Relaxed structures: MnCoB2

Films of MnCoB2 with (010) faces were cut to different thicknesses. Each has the bulk's composition, and bare surfaces. Indices refer to the conventional cell of the ordered crystal (Pmc21). The in-plane lattice was held at the bulk's, and all atoms relaxed.

MnCoB2 (Pmc21), spin-polarized, relaxed in r2SCAN:
{"group": "Pmc2_1", "cell": {"a": 2.977, "b": 3.973, "c": 5.427}, "sites": [["B", "2a", 0, 0.3782, 0.6467], ["B", "2b", 0.5, 0.1425, 0.7129], ["Co", "2b", 0.5, 0.3655, 0.3587], ["Mn", "2a", 0, 0.1252, 0.0006]]}

The (010) surface of MnCoB2 (Pmc21), 4.0 Å film, spin-polarized, relaxed in r2SCAN:
8
Lattice="5.4274 0 0 0 2.9767 0 0 0 15.9782" pbc="T T F"
Mn 5.322 0 6.569
B 1.496 1.488 6.594
B 2.178 0 6.84
Co 3.384 1.488 7.444
Co 0.67 1.488 8.534
B 4.892 0 9.139
Mn 2.608 0 9.409
B 4.21 1.488 9.384

The (010) surface of MnCoB2 (Pmc21), 4.0 Å film, spin-polarized, relaxed in PBEsol:
8
Lattice="5.2759 0 0 0 2.9976 0 0 0 15.9782" pbc="T T F"
Mn 5.198 0 6.607
B 1.428 1.499 6.583
B 2.107 0 6.892
Co 3.302 1.499 7.464
Co 0.664 1.499 8.514
B 4.745 0 9.086
Mn 2.56 0 9.371
B 4.066 1.499 9.395

The (010) surface of MnCoB2 (Pmc21), 7.9 Å film, spin-polarized, relaxed in r2SCAN:
16
Lattice="5.4274 0 0 0 2.9767 0 0 0 19.9305" pbc="T T F"
Mn 0.123 0 6.526
B 2.401 0 6.709
B 1.718 1.488 6.704
Co 3.601 1.488 7.414
B 4.483 0 8.536
Co 0.505 1.488 8.59
Mn 2.45 0 9.319
B 4.052 1.488 9.428
B 1.338 1.488 10.503
Mn 5.163 0 10.611
Co 3.219 1.488 11.341
B 1.769 0 11.394
Co 0.887 1.488 12.516
B 5.115 0 13.222
B 4.432 1.488 13.227
Mn 2.837 0 13.405

The (010) surface of MnCoB2 (Pmc21), 7.9 Å film, spin-polarized, relaxed in PBEsol:
16
Lattice="5.2759 0 0 0 2.9976 0 0 0 19.9305" pbc="T T F"
Mn 0.129 0 6.578
B 1.582 1.499 6.679
B 2.278 0 6.821
Co 3.463 1.499 7.437
B 4.402 0 8.543
Co 0.535 1.499 8.571
Mn 2.438 0 9.376
B 3.967 1.499 9.443
B 1.329 1.499 10.488
Mn 5.076 0 10.555
B 1.764 0 11.388
Co 3.173 1.499 11.36
Co 0.825 1.499 12.493
B 4.916 0 13.11
B 4.22 1.499 13.251
Mn 2.767 0 13.352

The (010) surface of MnCoB2 (Pmc21), 11.9 Å film, spin-polarized, relaxed in r2SCAN:
24
Lattice="5.4274 0 0 0 2.9767 0 0 0 23.8827" pbc="T T F"
Mn 0.118 0 6.45
B 1.748 1.488 6.557
B 2.389 0 6.667
Co 3.584 1.488 7.441
B 4.567 0 8.483
Co 0.646 1.488 8.527
Mn 2.568 0 9.375
B 4.167 1.488 9.407
Mn 5.312 0 10.473
B 1.444 1.488 10.533
B 1.812 0 11.437
Co 3.359 1.488 11.375
B 4.525 0 12.446
Co 0.645 1.488 12.508
B 4.158 1.488 13.349
Mn 2.598 0 13.41
Mn 5.282 0 14.508
B 1.454 1.488 14.476
B 1.853 0 15.399
Co 3.36 1.488 15.356
Co 0.87 1.488 16.441
B 5.103 0 17.216
B 4.462 1.488 17.325
Mn 2.832 0 17.433

The (010) surface of MnCoB2 (Pmc21), 11.9 Å film, spin-polarized, relaxed in PBEsol:
24
Lattice="5.2759 0 0 0 2.9976 0 0 0 23.8827" pbc="T T F"
Mn 0.07 0 6.507
B 1.546 1.499 6.581
B 2.156 0 6.968
Co 3.414 1.499 7.475
B 4.488 0 8.51
Co 0.698 1.499 8.511
Mn 2.565 0 9.445
B 4.103 1.499 9.432
Mn 5.219 0 10.466
B 1.446 1.499 10.518
Co 3.316 1.499 11.399
B 1.808 0 11.457
B 4.446 0 12.426
Co 0.678 1.499 12.483
Mn 2.581 0 13.417
B 4.084 1.499 13.365
Mn 5.203 0 14.437
B 1.466 1.499 14.45
B 1.85 0 15.373
Co 3.336 1.499 15.372
Co 0.776 1.499 16.408
B 4.794 0 16.915
B 4.184 1.499 17.302
Mn 2.708 0 17.376
